Crystal record: TiRuMo (I4mm)

This crystal was modelled from TiWMo (I4mm; itself made from Mo by substitution) by replacing W by Ru.

We optimised the atoms and lattice with plane-wave PBEsol, keeping the symmetry. For comparison we relaxed it with the machine-learned potential PET-OMAD-S.

Computing times, on virtual CPUs of a shared Intel Xeon (Granite Rapids) server
Method | k-points | One run
PBEsol | 13×13×13 | 45 s on 1 CPU
r2SCAN | 13×13×13 | 58 s on 1 CPU
PET-OMAD-S | n/a | under 1 s on 1 CPU
One run is the wall time to compute the 3-atom cell from scratch, at fixed geometry with those k-points, plus any analysis of its bands, orbitals and charges, which differs between methods.

The plasma energy is the unscreened one, from the bands' slopes on the Fermi surface, which was sampled on a fine grid of its own, and not on the k-mesh. It is not the plasmon's energy, which is shifted by transitions between bands. Among metals that have been measured, Drude fits to optical data mostly come within 10% of such values for simple and noble metals. They are up to about 40% lower for transition metals and their compounds, and lower still for strongly correlated ones. The mean over directions is a root mean square. The resistivity is only the part that phonons cause in a perfect, ordered crystal, by the Boltzmann equation with harmonic phonons and no thermal expansion. In tests, half of 39 compounds measured 1.2 to 2 times PBEsol's, in part from their defects. A third measured more, carbides often several times as much, and a few somewhat less. The mean over directions is the inverse of the mean conductivity, and is near a polycrystal's value.

The crystal is tetragonal (I4mm). Its primitive cell in extended XYZ format, in Å:
3
Lattice="0 -3.0662 0 -3.0662 0 0 1.5331 -1.5331 -4.6665" pbc="T T T"
Ti 0 -3.066 -0.016
Mo 0 -3.066 -3.106
Ru -1.533 -1.533 -1.545

Method | Formation energy (eV/atom) | Volume per atom (Å³) | Resistivity from phonons at 300 K (mean over directions), in μΩ cm | Drude plasma energy (mean over directions), in eV
PBEsol | −0.263 | 14.62 | 17.5 | 5.28
PET-OMAD-S | −0.248 | 14.63 | n/a | n/a

It has no band gap in PBEsol, and the states at the Fermi level are mainly Mo d, Ti d and Ru d.

At 0 K, PBEsol finds no imaginary vibration in a supercell of 81 atoms.